Computed properties of CaMg5AlIn (C2/c)

CaMg5AlIn was built from CaMg5Ga2 (Immm) by replacing 50% of the Ga by Al in an ordered pattern, then replacing Al by In, then replacing Ga by Al.

The geometry is from PBEsol (our DFT code, 420 eV cutoff) under symmetry constraints. Values from the hybrid HSE06 (our DFT code), the machine-learned potential PET-MAD-S 1.6 and r2SCAN (our DFT code) follow a separate relaxation.

Computing times, on virtual CPUs of a shared AMD EPYC server
Method | k-points | One run
PBEsol (our DFT code) | 4×4×5 | 52 s on 1 CPU
r2SCAN (our DFT code) | 4×4×5 | 45 s on 1 CPU
rMS-RPBEl (VASP) | 4×4×5 | not given
HSE06 (our DFT code) | 4×4×5 | 58 s on 6 CPUs
HISS (our DFT code) | 4×4×5 | 59 s on 6 CPUs
PET-MAD-S 1.6 | n/a | under 1 s on 1 CPU
One run is the wall time to compute the 16-atom cell from scratch, at fixed geometry with those k-points, plus any analysis of its bands, orbitals and charges, which differs between methods.

PBEsol: This metal's shear constants change too much with the k-mesh or smearing to give. HSE06 tends to make a metal's bands too wide and its moments too large, so a GGA is often nearer to measurement. The density of states is a broadened average over interpolated bands, and can be 20% or more from the value at the Fermi level itself. The k-mesh alone can make changes of about 3% in the density of states, so its trend here is hardly resolved.

Formation energy (eV/atom): PBEsol gives −0.116, HSE06 gives −0.121, PET-MAD-S 1.6 gives −0.131, r2SCAN gives −0.127
Volume per atom (Å³): PBEsol gives 23.20, HSE06 gives 23.83, PET-MAD-S 1.6 gives 23.81, r2SCAN gives 23.55
Bulk modulus (GPa): PBEsol gives 39
Density of states within 0.4 eV of E_F (states/eV per atom): PBEsol gives 0.36, HSE06 gives 0.27, r2SCAN gives 0.31

It has no band gap in PBEsol. It has none in HSE06 or HISS either. With 6×6×6 k-points in place of 4×4×5, PBEsol gives a density of states within 0.4 eV of E_F of 0.40 states/eV per atom.

At 0 K, PBEsol finds it unstable, with imaginary vibration at the zone centre (down to 54i cm⁻¹).

Monoclinic, C2/c (No. 15), with a = 9.864 Å, b = 11.692 Å, c = 6.868 Å, β = 110.4°
Mg 4e (0, 0.4987, 1/4), 8f (0.283, 0.1367, 0.395), 8f (0.213, 0.3641, 0.111)
Ca 4a (0, 0, 0)
In 4e (0, 0.2388, 3/4)
Al 4e (0, 0.2402, 1/4)